Crystal record: MgSc2In (Cmcm)

The starting structure is a calculated one from the Open Quantum Materials Database.

r2SCAN: meta-GGA DFT (our DFT code), gave the structure
HSE06: hybrid DFT (our DFT code), relaxed for itself
PBEsol: plane-wave DFT (our DFT code), relaxed for itself

Computing times, on virtual CPUs of a shared AMD EPYC server
Method | k-points | One run
r2SCAN (our DFT code) | 7×7×7 | 72 s on 1 CPU
PBEsol (our DFT code) | 7×7×7 | 47 s on 1 CPU
MS0 (VASP) | 7×7×7 | not given
r2SCAN+rVV10+SOC (our DFT code) | 7×7×7 | 97 s on 2 CPUs
HSEsol (our DFT code) | 6×6×6 | 90 s on 6 CPUs
HSE06 (our DFT code) | 6×6×6 | 86 s on 6 CPUs
One run is the wall time to compute the 8-atom cell from scratch, at fixed geometry with those k-points, plus any analysis of its bands, orbitals and charges, which differs between methods.

The resistivity is only the part that phonons cause in a perfect, ordered crystal, by the Boltzmann equation with harmonic phonons and no thermal expansion. In tests, half of 74 compounds measured 1.1 to 2 times r2SCAN's value, or 1.2 to 2.1 times PBEsol's, in part from their defects. A quarter measured more, carbides often several times as much, and a few about a third less than was computed. The mean over directions is the inverse of the mean conductivity, and is near a polycrystal's value. HSE06 tends to make a metal's bands too wide and its moments too large, so a GGA is often nearer to measurement.

The crystal is orthorhombic (Cmcm). Its primitive cell in POSCAR format:
MgSc2In
1.0
3.3764 -5.2115 0
3.3764 5.2115 0
0 0 5.0945
Mg Sc In
2 4 2
Direct
0.6392 0.3608 0.75
0.3608 0.6392 0.25
0.1397 0.3491 0.75
0.8603 0.6509 0.25
0.3491 0.1397 0.25
0.6509 0.8603 0.75
0.1542 0.8458 0.75
0.8458 0.1542 0.25

At 0 K, r2SCAN finds no imaginary vibration in a supercell of 64 atoms.

Method | Formation energy (eV/atom) | Volume per atom (Å³) | Resistivity from phonons at 300 K (mean over directions), in μΩ cm | Bulk modulus (GPa)
r2SCAN | −0.375 | 22.41 | 24.7 | n/a
HSE06 | −0.357 | 22.43 | n/a | 64
PBEsol | −0.334 | 21.76 | 25.8 | 65

It has no band gap in r2SCAN, and the states at the Fermi level are mainly Sc d. It has none in HSEsol or HSE06 either.